Relaxed structures: CaSe

Films of CaSe with (001) faces were cut to different thicknesses. Each has the bulk's composition, and bare surfaces. The in-plane lattice was held at the bulk's, and all atoms relaxed.

The (001) surface of CaSe (Fm-3m), 5.9 Å film, relaxed in r2SCAN (VASP):
4
Lattice="4.2024 0 0 0 4.2024 0 0 0 15.9378" pbc="T T F"
Se 0 0 6.413
Ca 2.101 2.101 6.601
Ca 0 0 9.337
Se 2.101 2.101 9.524

The (001) surface of CaSe (Fm-3m), 8.8 Å film, relaxed in r2SCAN (VASP):
6
Lattice="4.2024 0 0 0 4.2024 0 0 0 18.8756" pbc="T T F"
Se 0 0 6.425
Ca 2.101 2.101 6.543
Ca 0 0 9.438
Se 2.101 2.101 9.438
Ca 2.101 2.101 12.333
Se 0 0 12.451

The (001) surface of CaSe (Fm-3m), 11.8 Å film, relaxed in r2SCAN (VASP):
8
Lattice="4.2024 0 0 0 4.2024 0 0 0 21.8134" pbc="T T F"
Se 0 0 6.399
Ca 2.101 2.101 6.539
Ca 0 0 9.39
Se 2.101 2.101 9.442
Se 0 0 12.371
Ca 2.101 2.101 12.423
Ca 0 0 15.275
Se 2.101 2.101 15.414

The (001) surface of CaSe (Fm-3m), 14.7 Å film, relaxed in r2SCAN (VASP):
10
Lattice="4.2024 0 0 0 4.2024 0 0 0 24.7512" pbc="T T F"
Se 0 0 6.38
Ca 2.101 2.101 6.513
Ca 0 0 9.378
Se 2.101 2.101 9.414
Se 0 0 12.376
Ca 2.101 2.101 12.376
Se 2.101 2.101 15.337
Ca 0 0 15.373
Ca 2.101 2.101 18.238
Se 0 0 18.371
